Trigonal Lu4RuAuAg2 from first principles

Lu4RuAuAg2 was derived from Lu4PtAuAg2 (R-3m; itself made from Lu2PtAg by substitution) by replacing Pt by Ru.

The geometry is from PBEsol (VASP, 450 eV cutoff) under symmetry constraints. Values from the machine-learned potential PET-OMAD-S follow a separate relaxation.

Computing times, on virtual CPUs of a shared server
Method | k-points | One run
PBEsol (VASP) | 9×9×9 | 3.1 min on 4 CPUs
r2SCAN (VASP) | 9×9×9 | 5.8 min on 6 CPUs
PET-OMAD-S | n/a | under 1 s on 1 CPU
One run is the wall time to compute the 8-atom cell from scratch, at fixed geometry with those k-points, plus any analysis of its bands, orbitals and charges, which differs between methods.

The density of states is a broadened average over interpolated bands, and can be 20% or more from the value at the Fermi level itself. The k-mesh alone can make changes of about 3% in the density of states, so its trend here is hardly resolved.

data_Lu4RuAuAg2
_symmetry_space_group_name_H-M 'R-3m'
_symmetry_Int_Tables_number 166
_cell_length_a 4.855
_cell_length_b 4.855
_cell_length_c 23.738
_cell_angle_alpha 90
_cell_angle_beta 90
_cell_angle_gamma 120
loop_
_atom_site_label
_atom_site_fract_x
_atom_site_fract_y
_atom_site_fract_z
Ag1 0 0 0.2504
Lu1 0 0 0.3716
Lu2 0 0 0.1206
Ru1 0 0 0
Au1 0 0 0.5

Property | PBEsol | PET-OMAD-S
Formation energy (eV/atom) | −0.539 | −0.526
Volume per atom (Å³) | 20.19 | 20.45
Bulk modulus (GPa) | n/a | 96
Density of states at E_F (states/eV per atom) | 0.54 | n/a

It has no band gap in PBEsol.

At 0 K, PET-OMAD-S finds no imaginary vibration in a supercell of 64 atoms.